Relaxed structures: Ba2PtSi

One point defect at a time was put into Ba2PtSi: Si vacancy; Pt-on-Si antisite; Pt vacancy. The perfect cell has 28 atoms. Its lattice was held, and the atoms relaxed.

A neutral Si vacancy in Ba2PtSi (R3m), 28-atom cell, relaxed in r2SCAN:
{"group": "R3", "cell": {"a": 11.546, "c": 27.13}, "sites": [["Ba", "3a", 0, 0, 0.0006], ["Ba", "3a", 0, 0, 0.8338], ["Ba", "9b", 0.0504, 0.8105, 0.4996], ["Ba", "9b", 0.0511, 0.8115, 0.6657], ["Ba", "9b", 0.1463, 0.4374, 0.9907], ["Ba", "9b", 0.1465, 0.4366, 0.8421], ["Pt", "3a", 0, 0, 0.5825], ["Pt", "9b", 0.0513, 0.7821, 0.2497], ["Pt", "9b", 0.1451, 0.428, 0.5834], ["Si", "9b", 0.049, 0.8195, 0.9169], ["Si", "9b", 0.1437, 0.4359, 0.2491]]}

A neutral Si vacancy in Ba2PtSi (R3m), 28-atom cell, relaxed in PBEsol:
{"group": "R3", "cell": {"a": 11.43, "c": 26.356}, "sites": [["Ba", "3a", 0, 0, 0.1643], ["Ba", "3a", 0, 0, 0.9965], ["Ba", "9b", 0.0428, 0.2294, 0.6721], ["Ba", "9b", 0.0436, 0.2301, 0.8232], ["Ba", "9b", 0.1433, 0.7162, 0.1648], ["Ba", "9b", 0.1441, 0.7168, 0.9979], ["Pt", "3a", 0, 0, 0.4149], ["Pt", "9b", 0.05, 0.2387, 0.0808], ["Pt", "9b", 0.1192, 0.718, 0.4144], ["Si", "9b", 0.0411, 0.2315, 0.4149], ["Si", "9b", 0.1517, 0.7154, 0.7473]]}

A neutral Pt-on-Si antisite in Ba2PtSi (R3m), 28-atom cell, relaxed in r2SCAN:
{"group": "R3", "cell": {"a": 11.546, "c": 27.13}, "sites": [["Ba", "3a", 0, 0, 0.8349], ["Ba", "3a", 0, 0, 0.9987], ["Ba", "9b", 0.051, 0.8115, 0.5013], ["Ba", "9b", 0.0515, 0.812, 0.6643], ["Ba", "9b", 0.1478, 0.4351, 0.8394], ["Ba", "9b", 0.148, 0.4352, 0.9935], ["Pt", "3a", 0, 0, 0.2497], ["Pt", "3a", 0, 0, 0.5828], ["Pt", "9b", 0.0514, 0.79, 0.2497], ["Pt", "9b", 0.1403, 0.4293, 0.5832], ["Si", "9b", 0.043, 0.8122, 0.9165], ["Si", "9b", 0.1454, 0.4338, 0.2494]]}

A neutral Pt-on-Si antisite in Ba2PtSi (R3m), 28-atom cell, relaxed in PBEsol:
{"group": "R3", "cell": {"a": 11.43, "c": 26.356}, "sites": [["Ba", "3a", 0, 0, 0.1632], ["Ba", "3a", 0, 0, 0.9983], ["Ba", "9b", 0.0463, 0.2319, 0.826], ["Ba", "9b", 0.0465, 0.2319, 0.6694], ["Ba", "9b", 0.1448, 0.7173, 0.1634], ["Ba", "9b", 0.1451, 0.7178, 0.999], ["Pt", "3a", 0, 0, 0.4146], ["Pt", "3a", 0, 0, 0.7477], ["Pt", "9b", 0.0438, 0.2376, 0.0809], ["Pt", "9b", 0.1248, 0.7178, 0.4144], ["Si", "9b", 0.0449, 0.2335, 0.4146], ["Si", "9b", 0.145, 0.7095, 0.7477]]}

A neutral Pt vacancy in Ba2PtSi (R3m), 28-atom cell, relaxed in r2SCAN:
{"group": "R3", "cell": {"a": 11.546, "c": 27.13}, "sites": [["Ba", "3a", 0, 0, 0.2637], ["Ba", "3a", 0, 0, 0.4254], ["Ba", "9b", 0.0443, 0.814, 0.0883], ["Ba", "9b", 0.0446, 0.8143, 0.9347], ["Ba", "9b", 0.1499, 0.4285, 0.4272], ["Ba", "9b", 0.1504, 0.4283, 0.2631], ["Pt", "9b", 0.048, 0.8111, 0.6785], ["Pt", "9b", 0.1454, 0.4346, 0.0116], ["Si", "3a", 0, 0, 0.6784], ["Si", "9b", 0.0467, 0.8079, 0.3448], ["Si", "9b", 0.1232, 0.4075, 0.6782]]}

A neutral Pt vacancy in Ba2PtSi (R3m), 28-atom cell, relaxed in PBEsol:
{"group": "R3", "cell": {"a": 11.43, "c": 26.356}, "sites": [["Ba", "3a", 0, 0, 0.2858], ["Ba", "3a", 0, 0, 0.4484], ["Ba", "9b", 0.0525, 0.238, 0.9509], ["Ba", "9b", 0.0534, 0.2386, 0.1157], ["Ba", "9b", 0.1477, 0.7113, 0.289], ["Ba", "9b", 0.1479, 0.7117, 0.4446], ["Pt", "9b", 0.0459, 0.2337, 0.3668], ["Pt", "9b", 0.1434, 0.7133, 0.7], ["Si", "3a", 0, 0, 0.0336], ["Si", "9b", 0.0494, 0.2551, 0.7002], ["Si", "9b", 0.1421, 0.714, 0.0335]]}
